Cu2MnZrSe4 (Fmm2)

This crystal was derived from Cu2MnZrS4 (I-42m) by replacing S by Se.

Structure relaxed by PBEsol in a DFT program. Relaxed separately: the hybrid HSE06.

Computing times, on virtual CPUs of a shared AMD EPYC server
Method | k-points | One run
PBEsol | 4×4×4 | 1.7 min on 2 CPUs
HSE06 | 4×4×4 | 1.7 min on 16 CPUs
PBEsol+DMFT (w2dynamics) | 6×6×6 | not given
One run is the wall time to compute the 16-atom cell from scratch, at fixed geometry with those k-points, plus any analysis of its bands, orbitals and charges, which differs between methods. DMFT's k-points and times are for primitive cells, which can have fewer atoms, and one run covers its bands and all the iterations of its loop.

To within 0.02 Å, the relaxed crystal has the higher symmetry I-42m. In a test of crystals so near a higher symmetry, about one in twenty had stopped over 1 meV per atom short of its minimum. The formation energy's elemental references include antiferromagnetic fcc Mn. Bulk Cu2MnZrSe4 was computed with one antiparallel order, which can lower its symmetry. At its relaxed geometry under PBEsol, the parallel order ends about 20 meV per magnetic atom higher, and no other order was tried.

The crystal is orthorhombic (Fmm2). Its 16-atom cell in fractional coordinates:
a, b, c = 6.911, 6.911, 8.032 Å; α, β, γ = 90°, 90°, 70.92°
Se 0.8899 0.3781 0
Se 0.3662 0.3662 0.2561
Se 0.3781 0.8899 0
Se 0.8662 0.8662 0.2439
Se 0.3899 0.8781 0.5
Se 0.8662 0.8662 0.7561
Se 0.8781 0.3899 0.5
Se 0.3662 0.3662 0.7439
Mn 0 0 0
Mn 0.5 0.5 0.5
Cu 0.9999 0.4999 0.25
Cu 0.4999 0.9999 0.25
Cu 0.4999 0.9999 0.75
Cu 0.9999 0.4999 0.75
Zr 0.4998 0.4998 0
Zr 0.9998 0.9998 0.5

Zr has 4 Se at 2.55 Å; Mn has 4 Se at 2.47 Å; Cu has 4 Se at 2.39 to 2.40 Å.

At 0 K, PBEsol finds no imaginary vibration at the zone centre.

Band gap (eV): PBEsol gives 0.89, HSE06 gives 2.13
Formation energy (eV/atom): PBEsol gives −0.502, HSE06 gives −0.862
Volume per atom (Å³): PBEsol gives 22.66, HSE06 gives 24.25
Harmonic-mean electron mass (m_e): HSE06 gives 0.586
Harmonic-mean hole mass (m_e): HSE06 gives 1.33

In PBEsol the valence edge is mainly Se p and Cu d; the conduction edge is mainly Zr d. Dynamical mean-field theory (PBEsol+DMFT in w2dynamics; U = 6.8 eV and J = 0.76 eV on Mn d; a static U of 3 eV on Se p) describes the paramagnet at 600 K. Such results depend on U and J, and a gap is typically 0.6 eV off. The paramagnet is an insulator, whose states are 7% Mn d just below the gap and 1% just above. It has a gap of about 1.3 eV and unscreened d moments of up to 4.7 μB.